Relaxed structures: MgZnGeO4

In MgZnGeO4, a fraction x of the Ge atoms was replaced by Si. Every composition used one cell of 14 atoms with 2 of these sites, and the atoms and the lattice relaxed.

MgZnGeO4 (C2/m), relaxed in r2SCAN (VASP):
{"group": "C2/m", "cell": {"a": 10.368, "b": 6.002, "c": 4.973, "beta": 90.12}, "sites": [["Ge", "4i", 0.1674, 0.5, 0.0616], ["Mg", "4f", 0.25, 0.25, 0.5], ["O", "4i", 0.1691, 0.5, 0.7121], ["O", "4i", 0.1818, 0, 0.7649], ["O", "8j", 0.0922, 0.2704, 0.2271], ["Zn", "2a", 0, 0, 0], ["Zn", "2d", 0, 0.5, 0.5]]}

Mg2Zn2SiGeO8 (Cm), relaxed in PBE (VASP):
{"group": "Cm", "cell": {"a": 10.536, "b": 6.042, "c": 4.94, "beta": 90.25}, "sites": [["Ge", "2a", 0.3338, 0, 0.9391], ["Mg", "4b", 0.2487, 0.2535, 0.5027], ["O", "2a", 0.1697, 0.5, 0.7408], ["O", "2a", 0.1832, 0, 0.7623], ["O", "2a", 0.3072, 0.5, 0.2281], ["O", "2a", 0.3303, 0, 0.292], ["O", "4b", 0.095, 0.2816, 0.2161], ["O", "4b", 0.4083, 0.2309, 0.7698], ["Si", "2a", 0.1663, 0.5, 0.0732], ["Zn", "2a", 0.0021, 0.5, 0.503], ["Zn", "2a", 0.0032, 0, 0.9844]]}

MgZnSiO4 (C2/m), relaxed in PBE (VASP):
{"group": "C2/m", "cell": {"a": 10.429, "b": 6.035, "c": 4.857, "beta": 90.12}, "sites": [["Mg", "4f", 0.25, 0.25, 0.5], ["O", "4i", 0.1707, 0.5, 0.264], ["O", "4i", 0.1893, 0, 0.2272], ["O", "8j", 0.0957, 0.2814, 0.7811], ["Si", "4i", 0.1676, 0.5, 0.9281], ["Zn", "2a", 0, 0, 0], ["Zn", "2d", 0, 0.5, 0.5]]}
